Relaxed structures: Rb2Pd3S4

Films of Rb2Pd3S4 with (010) faces were cut to different thicknesses. Each has the bulk's composition, and bare surfaces. The in-plane lattice was held at the bulk's, and all atoms relaxed.

Rb2Pd3S4 (Fddd), relaxed in r2SCAN:
{"group": "Fddd", "origin": 2, "cell": {"a": 6.157, "b": 10.801, "c": 27.024}, "sites": [["Pd", "8b", 0.125, 0.125, 0.625], ["Pd", "16g", 0.125, 0.125, 0.3755], ["Rb", "16g", 0.125, 0.125, 0.0459], ["S", "32h", 0.1214, 0.2909, 0.5681]]}

The (010) surface of Rb2Pd3S4 (Fddd), 5.4 Å film, relaxed in r2SCAN:
18
Lattice="13.8634 0.0323 0 -1.3812 6.0001 0 0 0 17.4859" pbc="T T F"
Pd 6.932 0.016 6.367
Rb 3.531 2.109 6.957
Rb 8.952 3.923 6.957
S 11.713 2.646 7.616
S 0.769 3.387 7.616
S 8.397 0.384 8.024
S 4.085 5.648 8.024
Pd -0.315 1.496 8.42
Pd 12.797 4.536 8.42
Pd 6.617 1.512 9.066
Pd 5.865 4.52 9.066
S 1.466 0.368 9.462
S 11.017 5.664 9.462
S 4.781 2.63 9.87
S 7.701 3.403 9.87
Rb 10.462 2.125 10.529
Rb 2.02 3.907 10.529
Pd 0 0 11.119

The (010) surface of Rb2Pd3S4 (Fddd), 5.4 Å film, relaxed in PBEsol:
18
Lattice="13.6222 -0.0003 0 -1.3711 5.9564 0 0 0 17.4859" pbc="T T F"
Pd 6.811 0 6.342
Rb 3.493 2.144 6.937
Rb 8.758 3.812 6.937
S 11.498 2.595 7.652
S 0.753 3.361 7.652
S 8.264 0.352 7.998
S 3.987 5.604 7.998
Pd -0.309 1.48 8.465
Pd 12.56 4.476 8.465
Pd 6.502 1.48 9.021
Pd 5.749 4.476 9.021
S 1.453 0.352 9.488
S 10.798 5.604 9.488
S 4.687 2.595 9.834
S 7.564 3.361 9.834
Rb 10.304 2.144 10.549
Rb 1.947 3.812 10.549
Pd 0 0 11.144

The (010) surface of Rb2Pd3S4 (Fddd), 8.0 Å film, relaxed in r2SCAN:
27
Lattice="13.8634 0.0323 0 -1.3812 6.0001 0 0 0 20.1669" pbc="T T F"
S 11.66 2.691 6.722
S 0.822 3.341 6.722
Pd 13.529 1.463 7.324
Pd -1.047 4.57 7.324
Rb 3.927 2.38 7.47
Rb 8.555 3.652 7.47
Pd 6.932 0.016 7.567
S 1.508 0.351 8.312
S 10.974 5.681 8.312
S 8.486 0.404 9.187
S 3.996 5.628 9.187
Pd 0 0 10.083
Pd 6.569 1.512 10.083
Rb 11.181 2.574 10.083
Rb 1.302 3.459 10.083
Pd 5.913 4.52 10.083
S 4.673 2.685 10.98
S 7.809 3.347 10.98
S 1.51 0.344 11.855
S 10.972 5.689 11.855
Pd 6.241 3.016 12.6
Rb 9.291 0.456 12.697
Rb 3.191 5.576 12.697
Pd -0.325 1.433 12.843
Pd 12.807 4.6 12.843
S 11.664 2.678 13.445
S 0.819 3.355 13.445

The (010) surface of Rb2Pd3S4 (Fddd), 8.0 Å film, relaxed in PBEsol:
27
Lattice="13.6222 -0.0003 0 -1.3711 5.9564 0 0 0 20.1669" pbc="T T F"
S 11.442 2.643 6.762
S 0.809 3.313 6.762
Pd 13.289 1.413 7.359
Pd -1.038 4.544 7.359
Rb 3.888 2.373 7.476
Rb 8.363 3.583 7.476
Pd 6.811 0 7.595
S 1.501 0.351 8.327
S 10.751 5.605 8.327
S 8.352 0.383 9.204
S 3.899 5.573 9.204
Pd 0 0 10.083
Pd 6.449 1.484 10.083
Rb 10.983 2.528 10.083
Rb 1.268 3.428 10.083
Pd 5.802 4.472 10.083
S 4.572 2.649 10.963
S 7.679 3.307 10.963
S 1.503 0.34 11.84
S 10.748 5.616 11.84
Pd 6.126 2.978 12.572
Rb 9.088 0.434 12.691
Rb 3.163 5.522 12.691
Pd -0.318 1.416 12.807
Pd 12.569 4.54 12.807
S 11.446 2.626 13.405
S 0.805 3.331 13.405

The (010) surface of Rb2Pd3S4 (Fddd), 10.7 Å film, relaxed in r2SCAN:
36
Lattice="13.8634 0.0323 0 -1.3812 6.0001 0 0 0 22.8479" pbc="T T F"
S 11.678 2.683 6.986
S 0.805 3.349 6.986
Pd 6.932 0.016 7.13
Rb 3.815 2.277 7.308
Rb 8.668 3.755 7.308
Pd -0.33 1.434 7.623
Pd -1.052 4.567 7.623
S 1.494 0.34 8.662
S 10.988 5.692 8.662
S 8.456 0.407 8.783
S 4.026 5.625 8.783
Pd 6.57 1.504 9.701
Pd 5.913 4.528 9.701
Rb 11.14 2.601 10.296
Rb 1.342 3.431 10.296
Pd 0 0 10.439
S 4.738 2.696 10.608
S 7.744 3.336 10.608
S 1.503 0.32 12.24
S 10.979 5.712 12.24
Pd 6.241 3.016 12.409
Rb 8.965 0.447 12.552
Rb 3.518 5.585 12.552
Pd -0.328 1.512 13.147
Pd 12.811 4.52 13.147
S 11.648 2.641 14.065
S 0.834 3.391 14.065
S 4.747 2.676 14.186
S 7.735 3.356 14.186
Pd 6.571 1.583 15.224
Pd 5.912 4.45 15.224
Rb 2.426 0.739 15.54
Rb 10.056 5.293 15.54
Pd -0.691 3 15.718
S 8.427 0.365 15.862
S 4.055 5.667 15.862

The (010) surface of Rb2Pd3S4 (Fddd), 10.7 Å film, relaxed in PBEsol:
36
Lattice="13.6222 -0.0003 0 -1.3711 5.9564 0 0 0 22.8479" pbc="T T F"
S 11.46 2.637 7.024
S 0.791 3.319 7.024
Pd 6.811 0 7.19
Rb 3.781 2.282 7.335
Rb 8.47 3.674 7.335
Pd 13.295 1.411 7.649
Pd -1.044 4.545 7.649
S 1.485 0.34 8.673
S 10.766 5.616 8.673
S 8.328 0.386 8.822
S 3.923 5.57 8.822
Pd 6.449 1.474 9.728
Pd 5.802 4.483 9.728
Rb 10.956 2.564 10.304
Rb 1.295 3.392 10.304
Pd 0 0 10.44
S 4.637 2.662 10.625
S 7.614 3.294 10.625
S 1.488 0.316 12.223
S 10.763 5.64 12.223
Pd 6.126 2.978 12.408
Rb 8.792 0.413 12.544
Rb 3.459 5.543 12.544
Pd -0.324 1.504 13.12
Pd 12.575 4.452 13.12
S 11.42 2.592 14.026
S 0.831 3.364 14.026
S 4.641 2.638 14.175
S 7.61 3.318 14.175
Pd 6.453 1.567 15.199
Pd 5.798 4.389 15.199
Rb 2.344 0.696 15.513
Rb 9.907 5.26 15.513
Pd -0.686 2.978 15.658
S 8.287 0.341 15.824
S 3.964 5.616 15.824
